Monoclinic In7GaAs6Sb2 from first principles

The starting structure is that of InAs (F-43m), with 1/8 of the In replaced by Ga and 1/4 of the As replaced by Sb in one ordered arrangement.

We optimised the atoms and lattice with plane-wave PBEsol in VASP, keeping the symmetry. For comparison we relaxed it with the machine-learned potential PET-OMat-S.

Computing times, on virtual CPUs of a shared server
Method | k-points | One run
PBEsol (VASP) | 3×6×3 | 4.3 min on 4 CPUs
PET-OMat-S | n/a | under 1 s on 1 CPU
One run is the wall time to compute the 16-atom cell from scratch, at fixed geometry with those k-points, plus any analysis of its bands, orbitals and charges, which differs between methods.

The crystal is monoclinic (Pm). Its primitive cell in POSCAR format:
In7GaAs6Sb2
1.0
-10.6575 0 -0.0001
0 -4.3452 0
3.5511 0 10.0255
Ga As In Sb
1 6 7 2
Direct
0.4915 0 0.2521
0.3877 0.5 0.1399
0.1326 0.5 0.3881
0.4978 0 0.4863
0.8752 0.5 0.6238
0.2537 0 0.756
0.6124 0.5 0.8571
0.1411 0.5 0.1434
0.8822 0.5 0.3795
0.2576 0 0.5089
0.6219 0.5 0.6107
0.0022 0 0.7419
0.3733 0.5 0.8833
0.7332 0 0.9811
0.0015 0 0.0034
0.7361 0 0.2446

Ga has 3 As at 2.47 to 2.55 and 1 Sb at 2.63 Å.

At 0 K, PET-OMat-S finds no imaginary vibration in a supercell of 64 atoms.

Formation energy (eV/atom): PBEsol gives −0.156, PET-OMat-S gives −0.195
Volume per atom (Å³): PBEsol gives 29.02, PET-OMat-S gives 30.51
Bulk modulus (GPa): PET-OMat-S gives 45

It has no band gap in PBEsol. The tight-binding model GFN1-xTB has no result, as it failed a test of convergence.